YLu3Sb2S2 (Cm)

YLu3Sb2S2 was derived from Y2SbTe (R-3m) by replacing 75% of the Y by Lu in an ordered pattern, then replacing Te by S.

Method
r2SCAN: meta-GGA DFT, gave the structure
PBEsol: plane-wave DFT, relaxed for itself
SevenNet-0: machine-learned potential, relaxed for itself

Computing times, on virtual CPUs of a shared AMD EPYC server
Method | k-points | One run
r2SCAN | 9×9×5 | 3.4 min on 1 CPU
PBEsol | 9×9×5 | 2 min on 1 CPU
HSE06 | 7×7×4 | 72 s on 8 CPUs
SevenNet-0 | n/a | under 1 s on 1 CPU
One run is the wall time to compute the 8-atom cell from scratch, at fixed geometry with those k-points, plus any analysis of its bands, orbitals and charges, which differs between methods.

The formation energy's elemental references include the S8 molecule. The density of states is a broadened average over interpolated bands, and can be 20% or more from the value at the Fermi level itself.

Structure
The crystal is monoclinic, Cm (No. 8), with a = 13.546 Å, b = 4.071 Å, c = 7.048 Å, β = 100.0°. Its sites are Lu 2a (0.3648, 0, 0.122), 2a (0.8604, 0, 0.619), 2a (0.6376, 0, 0.879); Y 2a (0.1370, 0, 0.379); Sb 2a (0.9993, 0, 0.995), 2a (0.4971, 0, 0.504); S 2a (0.2510, 0, 0.757), 2a (0.7529, 0, 0.244).

Stability
At 0 K, r2SCAN finds no imaginary vibration at the zone centre.

Properties
Property | r2SCAN | PBEsol | SevenNet-0
Formation energy (eV/atom) | −1.656 | −1.494 | −1.517
Volume per atom (Å³) | 23.92 | 23.03 | 23.95
Bulk modulus (GPa) | n/a | 82 | 76
Density of states at E_F (states/eV per atom) | 0.36 | 0.37 | n/a
Shear modulus (GPa) | n/a | 51 | 27
Debye temperature from elasticity (K) | n/a | 286 | 211
Highest phonon at Γ (cm⁻¹) | 260 | 267 | 246

It has no band gap in r2SCAN, and the states at the Fermi level are mainly Lu d and Y d. It has none in HSE06 either.